Relaxed structures: RuPtNi2Si8

In RuPtNi2Si8, one Ni atom in 6 was replaced by Li or Co. All runs used one cell of 36 atoms, in which the atoms and the lattice relaxed.

Li substituting for Ni in RuPtNi2Si8 (P-1), 1 in 6, relaxed in r2SCAN:
36
Lattice="-1.3328 -4.1277 6.763 6.6763 6.1168 -0.1536 -6.386 5.7984 -0.0625" pbc="T T T"
Pt 0.268 7.867 -0.129
Si 2.398 4.079 0.313
Si -3.834 6 0.32
Si 2.665 8.167 0.455
Si 0.681 5.798 1.091
Si 0.889 9.94 1.092
Si 0.7 1.951 1.18
Ni 2.98 2.177 1.606
Ni -3.491 4.116 1.646
Li 3.091 6.046 1.747
Si -1.115 -0.095 1.881
Si -1.184 3.902 2.046
Si -1.084 7.866 1.973
Si -2.972 2.154 2.867
Si -2.849 5.976 2.86
Si 3.475 3.956 3.058
Ru 5.921 4.144 3.141
Ru -0.586 1.843 3.202
Ru -0.409 5.863 3.218
Si 1.807 1.92 3.748
Si -4.703 3.839 3.721
Si 1.898 5.706 3.899
Si 0.315 7.965 4.223
Si 0.115 3.82 4.461
Si 0.05 -0.056 4.565
Ni -4.1 1.819 4.954
Ni -4.036 5.734 5.014
Ni 2.376 3.726 5.183
Si -1.802 1.8 5.302
Si -1.719 5.704 5.267
Si -1.95 -2.288 5.372
Si -3.544 3.753 6.228
Si -3.796 -0.224 6.318
Si 3.021 1.833 6.313
Pt -0.818 7.709 6.356
Pt -1.411 -0.283 6.583

Li substituting for Ni in RuPtNi2Si8 (P-1), 1 in 6, relaxed in PBEsol:
36
Lattice="-1.3235 -4.1136 6.7538 6.6504 6.0937 -0.1507 -6.3889 5.8069 -0.0545" pbc="T T T"
Pt 0.238 7.872 -0.13
Si 2.417 4.066 0.324
Si -3.853 5.982 0.331
Si 2.635 8.116 0.444
Si 0.693 5.822 1.109
Si 0.861 9.928 1.1
Si 0.691 1.955 1.191
Ni 2.971 2.151 1.606
Ni -3.497 4.093 1.647
Li 3.081 6.026 1.734
Si -1.126 -0.085 1.911
Si -1.192 3.9 2.047
Si -1.103 7.858 1.976
Si -2.981 2.129 2.878
Si -2.864 5.962 2.862
Si 3.465 3.951 3.028
Ru 5.903 4.116 3.147
Ru -0.593 1.854 3.212
Ru -0.428 5.862 3.216
Si 1.803 1.918 3.745
Si -4.7 3.841 3.725
Si 1.888 5.729 3.872
Si 0.283 7.946 4.246
Si 0.106 3.831 4.46
Si 0.044 -0.055 4.555
Ni -4.106 1.818 4.962
Ni -4.046 5.742 5.003
Ni 2.366 3.741 5.162
Si -1.809 1.81 5.305
Si -1.728 5.721 5.26
Si -1.941 -2.255 5.371
Si -3.56 3.764 6.223
Si -3.778 -0.207 6.312
Si 2.983 1.837 6.301
Pt -0.866 7.72 6.377
Pt -1.383 -0.253 6.591

Co substituting for Ni in RuPtNi2Si8 (P-1), 1 in 6, relaxed in r2SCAN:
36
Lattice="-1.1705 -3.8855 6.6538 6.5301 5.8446 0.0243 -6.5385 5.854 -0.0013" pbc="T T T"
Pt -0.018 3.899 0.01
Pt -6.522 5.856 0.002
Pt -0.019 7.798 0.015
Si -4.085 5.856 0.434
Si 2.44 3.927 0.455
Si 2.438 7.772 0.458
Si 0.681 1.955 1.317
Si 0.698 5.846 1.331
Si 0.671 9.738 1.332
Ni -3.57 3.901 1.641
Co 2.965 5.849 1.662
Ni -3.568 7.806 1.655
Si -1.313 0.01 2.112
Si -1.289 3.902 2.127
Si -1.288 7.818 2.138
Si -2.995 1.927 2.888
Si 3.538 3.927 2.909
Si -3.008 5.852 2.909
Ru -0.575 1.954 3.338
Ru -7.109 3.916 3.336
Ru -0.611 5.855 3.344
Si -4.704 3.91 3.748
Si 1.823 5.856 3.737
Si 1.83 1.965 3.764
Si 0.113 0.008 4.558
Si 0.109 3.906 4.559
Si 0.11 7.796 4.553
Ni 2.394 0.01 5.019
Ni -4.143 1.965 5.012
Ni 2.388 3.908 5.026
Si -1.858 -1.937 5.344
Si -1.853 1.964 5.348
Si -1.86 5.874 5.369
Si -3.628 0.006 6.219
Si -3.628 3.919 6.237
Si 2.909 1.961 6.27

Co substituting for Ni in RuPtNi2Si8 (P-1), 1 in 6, relaxed in PBEsol:
36
Lattice="-1.1715 -3.8861 6.6521 6.5235 5.8469 0.023 -6.5301 5.8542 0.0008" pbc="T T T"
Pt -0.018 3.9 0.01
Pt -6.515 5.856 0.004
Pt -0.016 7.799 0.016
Si -4.078 5.857 0.436
Si 2.439 3.928 0.455
Si 2.438 7.774 0.459
Si 0.676 1.955 1.316
Si 0.695 5.847 1.33
Si 0.668 9.741 1.331
Ni -3.564 3.9 1.643
Co 2.963 5.85 1.662
Ni -3.563 7.808 1.658
Si -1.306 0.01 2.113
Si -1.284 3.902 2.128
Si -1.281 7.819 2.139
Si -2.994 1.927 2.889
Si 3.532 3.928 2.908
Si -3.007 5.853 2.91
Ru -0.575 1.955 3.337
Ru -7.103 3.916 3.337
Ru -0.608 5.856 3.343
Si -4.697 3.91 3.748
Si 1.824 5.858 3.736
Si 1.831 1.967 3.763
Si 0.107 0.008 4.556
Si 0.105 3.908 4.557
Si 0.106 7.797 4.553
Ni 2.389 0.012 5.016
Ni -4.14 1.965 5.01
Ni 2.384 3.909 5.023
Si -1.854 -1.937 5.344
Si -1.848 1.965 5.348
Si -1.855 5.875 5.369
Si -3.627 0.005 6.218
Si -3.626 3.92 6.235
Si 2.903 1.962 6.267
